Relaxed structures: Bi5SbWO12

Biaxial strain was applied to Bi5SbWO12 in the (010) plane. Positive strain is tensile. Indices refer to the conventional cell of the ordered crystal (P1). The atoms and the rest of the lattice relaxed, so that the only stress is the imposed one.

Bi5SbWO12 (P1), +1.5% biaxial strain in the (010) plane, relaxed in r2SCAN:
19
Lattice="1.5617 1.3924 6.3927 -6.9826 -0.0195 -0.0603 1.115 -6.7597 -0.0381" pbc="T T T"
O -5.701 -4.876 -0.006
O -0.805 -6.552 0.481
Bi -1.134 -3.697 0.938
O -2.905 -2.458 1.157
Sb -3.199 -0.623 1.817
O 0.473 -0.11 1.822
Bi -4.424 -4.198 2.668
O 0.073 -3.138 2.665
O -2.296 -4.665 2.832
O -1.972 -0.667 3.399
Bi 0.161 -1.217 3.647
O -4.379 -2.332 3.708
O 2.029 -5.266 4.505
Bi -0.902 -4.745 4.453
O -1.325 -2.815 5.214
Bi -3.213 -1.744 5.389
O -3.633 1.181 5.737
O 1.359 -0.517 6.295
W -5.397 1.351 6.32

Bi5SbWO12 (P1), +1.5% biaxial strain in the (010) plane, relaxed in PBEsol:
19
Lattice="1.4964 1.3289 6.3157 -6.9015 -0.001 -0.0118 1.1197 -6.6776 -0.0008" pbc="T T T"
O -5.606 -4.774 0.076
O -0.804 -6.453 0.529
Bi -1.141 -3.727 0.939
O -2.929 -2.461 1.186
O 0.484 -0.114 1.815
Sb -3.234 -0.602 1.854
Bi -4.435 -4.154 2.647
O 0.102 -3.183 2.69
O -2.281 -4.696 2.8
O -1.982 -0.622 3.444
O -4.375 -2.248 3.695
Bi 0.201 -1.225 3.697
Bi -0.851 -4.736 4.428
O 1.932 -5.248 4.469
O -1.265 -2.762 5.196
Bi -3.171 -1.658 5.386
O -3.62 1.115 5.705
O 1.288 -0.584 6.187
W -5.384 1.312 6.298

Bi5SbWO12 (P1), +3% biaxial strain in the (010) plane, relaxed in r2SCAN (doubtful: two programs disagree under PBEsol):
19
Lattice="1.6012 1.4197 6.349 -7.086 -0.0199 -0.0805 1.1314 -6.8596 -0.0434" pbc="T T T"
O -5.778 -4.979 -0.031
O -0.782 -6.643 0.481
Bi -1.148 -3.711 0.919
O -2.904 -2.467 1.117
Sb -3.198 -0.638 1.786
O 0.491 -0.113 1.822
Bi -4.465 -4.251 2.635
O 0.057 -3.166 2.643
O -2.33 -4.7 2.781
O -1.983 -0.701 3.381
Bi 0.149 -1.236 3.606
O -4.422 -2.381 3.661
Bi -0.946 -4.795 4.411
O 2.078 -5.335 4.459
O -1.378 -2.884 5.189
Bi -3.256 -1.81 5.34
O -3.697 1.202 5.659
O 1.391 -0.487 6.263
W -5.458 1.376 6.252

Bi5SbWO12 (P1), +3% biaxial strain in the (010) plane, relaxed in PBEsol (doubtful: two programs disagree under PBEsol):
19
Lattice="1.5286 1.3567 6.2569 -7.0036 -0.001 -0.023 1.1363 -6.7763 -0.0073" pbc="T T T"
O -5.674 -4.878 0.051
O -0.781 -6.535 0.531
Bi -1.161 -3.747 0.923
O -2.928 -2.466 1.143
Sb -3.23 -0.616 1.82
O 0.505 -0.119 1.812
Bi -4.492 -4.201 2.619
O 0.097 -3.218 2.665
O -2.321 -4.719 2.752
O -1.995 -0.657 3.425
O -4.436 -2.286 3.645
Bi 0.197 -1.246 3.647
O 1.967 -5.319 4.41
Bi -0.898 -4.785 4.382
O -1.322 -2.833 5.166
Bi -3.212 -1.716 5.325
O -3.691 1.13 5.615
O 1.306 -0.554 6.142
W -5.449 1.337 6.221

Bi5SbWO12 (P1), +4.5% biaxial strain in the (010) plane, relaxed in r2SCAN (doubtful: two programs disagree under PBEsol):
19
Lattice="1.6462 1.4496 6.3172 -7.1895 -0.0202 -0.1077 1.1476 -6.9594 -0.0501" pbc="T T T"
O -5.857 -5.08 -0.058
O -0.759 -6.739 0.477
Bi -1.158 -3.719 0.897
O -2.905 -2.478 1.076
Sb -3.195 -0.655 1.757
O 0.504 -0.12 1.822
Bi -4.496 -4.301 2.6
O 0.036 -3.187 2.62
O -2.359 -4.733 2.733
O -1.994 -0.737 3.361
O -4.455 -2.434 3.616
Bi 0.13 -1.255 3.571
O 2.139 -5.397 4.424
Bi -0.988 -4.841 4.372
O -1.425 -2.947 5.167
Bi -3.296 -1.878 5.297
O -3.755 1.231 5.592
O 1.431 -0.455 6.237
W -5.514 1.404 6.19

Bi5SbWO12 (P1), +4.5% biaxial strain in the (010) plane, relaxed in PBEsol (doubtful: two programs disagree under PBEsol):
19
Lattice="1.5632 1.3892 6.2117 -7.1056 -0.001 -0.0372 1.1527 -6.8748 -0.0182" pbc="T T T"
O -5.743 -4.98 0.026
O -0.757 -6.618 0.528
Bi -1.181 -3.759 0.905
O -2.933 -2.47 1.092
Sb -3.223 -0.631 1.787
O 0.523 -0.126 1.809
Bi -4.541 -4.245 2.59
O 0.084 -3.244 2.642
O -2.362 -4.734 2.709
O -2.002 -0.703 3.404
O -4.488 -2.328 3.599
Bi 0.187 -1.267 3.601
Bi -0.948 -4.829 4.342
O 2.009 -5.378 4.36
O -1.373 -2.902 5.148
Bi -3.253 -1.779 5.272
O -3.76 1.154 5.539
O 1.328 -0.518 6.109
W -5.512 1.367 6.156

Bi5SbWO12 (P1), +4.5% biaxial strain in the (010) plane, other dimensions held, relaxed in r2SCAN (doubtful: two programs disagree under PBEsol):
19
Lattice="1.5922 1.4269 6.4487 -7.189 -0.02 -0.0459 1.1481 -6.9595 -0.0359" pbc="T T T"
O -5.854 -5.079 0.022
O -0.75 -6.757 0.499
Bi -1.172 -3.7 0.961
O -2.913 -2.483 1.166
Sb -3.179 -0.64 1.805
O 0.513 -0.14 1.824
O -0.009 -3.172 2.689
Bi -4.535 -4.341 2.776
O -2.405 -4.763 2.86
O -1.984 -0.684 3.405
Bi 0.106 -1.236 3.611
O -4.468 -2.475 3.774
Bi -1.062 -4.861 4.511
O 2.101 -5.427 4.559
O -1.475 -2.949 5.28
Bi -3.358 -1.936 5.481
O -3.808 1.222 5.766
O 1.374 -0.493 6.377
W -5.566 1.368 6.387

Bi5SbWO12 (P1), +4.5% biaxial strain in the (010) plane, other dimensions held, relaxed in PBEsol (doubtful: two programs disagree under PBEsol):
19
Lattice="1.5289 1.3647 6.3854 -7.1056 -0.001 0.0006 1.1529 -6.875 0.0005" pbc="T T T"
O -5.747 -4.969 0.1
O -0.751 -6.64 0.55
Bi -1.183 -3.733 0.971
O -2.936 -2.484 1.185
Sb -3.194 -0.626 1.84
O 0.517 -0.145 1.821
O 0.033 -3.225 2.72
O -2.389 -4.765 2.836
Bi -4.554 -4.293 2.777
O -1.987 -0.662 3.459
Bi 0.143 -1.251 3.654
O -4.476 -2.393 3.774
O 1.998 -5.404 4.54
Bi -1.01 -4.84 4.489
O -1.402 -2.893 5.271
Bi -3.307 -1.857 5.472
O -3.795 1.166 5.735
O 1.3 -0.554 6.295
W -5.546 1.331 6.374
